Crystal record: MnFe5PtCo (Amm2)

MnFe5PtCo was built from MnFe5PtPd (Amm2; itself made from Fe3Pt by substitution) by replacing Pd by Co.

How was it computed?
PBEsol: plane-wave DFT (VASP), gave the structure
MACE-MPA-0: machine-learned potential, relaxed for itself
r2SCAN: meta-GGA DFT (GPAW), at the PBEsol geometry
GAM: plane-wave DFT (VASP), relaxed for itself

Computing times, on virtual CPUs of a shared Intel Xeon server
Method | k-points | One run
PBEsol (VASP) | 11×6×6 | not given
GAM (VASP) | 11×6×6 | not given
r2SCAN (GPAW) | 11×6×6 | 10 min on 8 CPUs
MACE-MPA-0 | n/a | under 1 s on 1 CPU
PBEsol+DMFT (w2dynamics) | 12×6×6 | not given
One run is the wall time to compute the 8-atom cell from scratch, at fixed geometry with those k-points, plus any analysis of its bands, orbitals and charges, which differs between methods. DMFT's k-points and times are for primitive cells, which can have fewer atoms, and one run covers its bands and all the iterations of its loop.

The formation energy's elemental references include antiferromagnetic fcc Mn. GAM is a nonseparable gradient functional of the Minnesota family, made for molecules, including those with transition metals. The density of states is a broadened average over interpolated bands, and can be 20% or more from the value at the Fermi level itself. Bulk MnFe5PtCo was computed with parallel spins. At its relaxed geometry under PBEsol, the lower of two antiparallel starts ends about 40 meV per magnetic atom higher, and no other order was tried.

Where are the atoms?
The crystal is orthorhombic (Amm2). Its primitive cell in POSCAR format:
MnFe5PtCo
1.0
2.8407 0 0
0 4.0857 4.0742
0 -4.0857 4.0742
Mn Fe Co Pt
1 5 1 1
Direct
0.5 0.7612 0.7612
0.5 0.2382 0.7614
0 0.0037 0.4957
0.5 0.7614 0.2382
0.5 0.2383 0.2383
0 0.4957 0.0037
0 0.0015 0.0015
0 0.4998 0.4998

What does the calculation predict?
Property | PBEsol | MACE-MPA-0 | r2SCAN | GAM
Formation energy (eV/atom) | 0.000 | −0.020 | n/a | −0.115
Spin moment per atom (μB) | 2.24 | n/a | 2.41 | 2.51
Volume per atom (Å³) | 11.82 | 12.53 | n/a | 12.93
Bulk modulus (GPa) | n/a | 178 | n/a | n/a
Density of states at E_F (states/eV per atom) | 0.80 | n/a | 0.40 | 0.66

It has no band gap in PBEsol. Dynamical mean-field theory (PBEsol+DMFT in w2dynamics; U = 7.3 eV and J = 0.88 eV on Co d; U = 6.6 eV and J = 0.82 eV on Fe d; U = 6 eV and J = 0.76 eV on Mn d) describes the paramagnet at 600 K. Such results depend on U and J. The paramagnet is a bad metal, in which d electrons of Mn and Fe scatter too strongly to form quasiparticles, so it has no mass enhancement. It has unscreened d moments of up to 3.2 μB.

What is known of its stability?
At 0 K, MACE-MPA-0 finds no imaginary vibration in a supercell of 16 atoms.